Relaxed structures: Pb4SSe2Te

In Pb4SSe2Te, every Pb atom was replaced by Ge, Sn or Eu. Each began in the structure of Pb4SSe2Te, and the atoms and the lattice relaxed within its symmetry.

Pb4SSe2Te (Cmmm), relaxed in PBEsol (our DFT code):
{"group": "Cmmm", "cell": {"a": 8.672, "b": 12.272, "c": 4.34}, "sites": [["Pb", "4g", 0.2326, 0, 0], ["Pb", "4j", 0, 0.2413, 0.5], ["S", "2d", 0, 0, 0.5], ["Se", "4e", 0.25, 0.25, 0], ["Te", "2c", 0, 0.5, 0.5]]}

Pb4SSe2Te (Cmmm), relaxed in HISS (our DFT code):
{"group": "Cmmm", "cell": {"a": 8.748, "b": 12.373, "c": 4.374}, "sites": [["Pb", "4g", 0.2335, 0, 0], ["Pb", "4j", 0, 0.2418, 0.5], ["S", "2d", 0, 0, 0.5], ["Se", "4e", 0.25, 0.25, 0], ["Te", "2c", 0, 0.5, 0.5]]}

Ge4SSe2Te (Cmmm), unstable to distortion according to a learned potential, relaxed in PBEsol (our DFT code):
{"group": "Cmmm", "cell": {"a": 7.892, "b": 11.186, "c": 3.96}, "sites": [["Ge", "4g", 0.2315, 0, 0], ["Ge", "4j", 0, 0.2408, 0.5], ["S", "2d", 0, 0, 0.5], ["Se", "4e", 0.25, 0.25, 0], ["Te", "2c", 0, 0.5, 0.5]]}

Ge4SSe2Te (Cmmm), unstable to distortion according to a learned potential, relaxed in HISS (our DFT code):
{"group": "Cmmm", "cell": {"a": 7.975, "b": 11.291, "c": 3.997}, "sites": [["Ge", "4g", 0.2332, 0, 0], ["Ge", "4j", 0, 0.2416, 0.5], ["S", "2d", 0, 0, 0.5], ["Se", "4e", 0.25, 0.25, 0], ["Te", "2c", 0, 0.5, 0.5]]}

Sn4SSe2Te (Cmmm), relaxed in PBEsol (our DFT code):
{"group": "Cmmm", "cell": {"a": 8.438, "b": 11.967, "c": 4.234}, "sites": [["S", "2d", 0, 0, 0.5], ["Se", "4e", 0.25, 0.25, 0], ["Sn", "4g", 0.2316, 0, 0], ["Sn", "4j", 0, 0.2408, 0.5], ["Te", "2c", 0, 0.5, 0.5]]}

Sn4SSe2Te (Cmmm), relaxed in HISS (our DFT code):
{"group": "Cmmm", "cell": {"a": 8.53, "b": 12.075, "c": 4.272}, "sites": [["S", "2d", 0, 0, 0.5], ["Se", "4e", 0.25, 0.25, 0], ["Sn", "4g", 0.2331, 0, 0], ["Sn", "4j", 0, 0.2415, 0.5], ["Te", "2c", 0, 0.5, 0.5]]}

Sn4SSe2Te (Cmmm), relaxed in LDA (CP2K):
{"group": "Cmmm", "cell": {"a": 8.374, "b": 11.877, "c": 4.202}, "sites": [["S", "2d", 0, 0, 0.5], ["Se", "4e", 0.25, 0.25, 0], ["Sn", "4g", 0.232, 0, 0], ["Sn", "4j", 0, 0.241, 0.5], ["Te", "2c", 0, 0.5, 0.5]]}

Eu4SSe2Te (Cmmm), spin-polarized, relaxed in r2SCAN (our DFT code):
{"group": "Cmmm", "cell": {"a": 8.737, "b": 12.339, "c": 4.356}, "sites": [["Eu", "4g", 0.2324, 0, 0], ["Eu", "4j", 0, 0.2412, 0.5], ["S", "2d", 0, 0, 0.5], ["Se", "4e", 0.25, 0.25, 0], ["Te", "2c", 0, 0.5, 0.5]]}

Eu4SSe2Te (Cmmm), spin-polarized, relaxed in HSE06 (our DFT code):
{"group": "Cmmm", "cell": {"a": 8.861, "b": 12.513, "c": 4.417}, "sites": [["Eu", "4g", 0.2337, 0, 0], ["Eu", "4j", 0, 0.2419, 0.5], ["S", "2d", 0, 0, 0.5], ["Se", "4e", 0.25, 0.25, 0], ["Te", "2c", 0, 0.5, 0.5]]}

Eu4SSe2Te (Cmmm), spin-polarized, relaxed in HISS (our DFT code):
{"group": "Cmmm", "cell": {"a": 8.861, "b": 12.514, "c": 4.418}, "sites": [["Eu", "4g", 0.2337, 0, 0], ["Eu", "4j", 0, 0.2419, 0.5], ["S", "2d", 0, 0, 0.5], ["Se", "4e", 0.25, 0.25, 0], ["Te", "2c", 0, 0.5, 0.5]]}

Sn4SSe2Te (Cmmm), held on the lattice of Pb4SSe2Te, relaxed in PBEsol (our DFT code):
{"group": "Cmmm", "cell": {"a": 8.661, "b": 12.278, "c": 4.34}, "sites": [["S", "2d", 0, 0, 0.5], ["Se", "4e", 0.25, 0.25, 0], ["Sn", "4g", 0.2324, 0, 0], ["Sn", "4j", 0, 0.2412, 0.5], ["Te", "2c", 0, 0.5, 0.5]]}

Sn4SSe2Te (Cmmm), held on the lattice of Pb4SSe2Te, relaxed in HSE06 (our DFT code):
{"group": "Cmmm", "cell": {"a": 8.772, "b": 12.416, "c": 4.387}, "sites": [["S", "2d", 0, 0, 0.5], ["Se", "4e", 0.25, 0.25, 0], ["Sn", "4g", 0.2334, 0, 0], ["Sn", "4j", 0, 0.2418, 0.5], ["Te", "2c", 0, 0.5, 0.5]]}

Sn4SSe2Te (Cmmm), held on the lattice of Pb4SSe2Te, relaxed in HISS (our DFT code):
{"group": "Cmmm", "cell": {"a": 8.744, "b": 12.377, "c": 4.374}, "sites": [["S", "2d", 0, 0, 0.5], ["Se", "4e", 0.25, 0.25, 0], ["Sn", "4g", 0.2336, 0, 0], ["Sn", "4j", 0, 0.2419, 0.5], ["Te", "2c", 0, 0.5, 0.5]]}
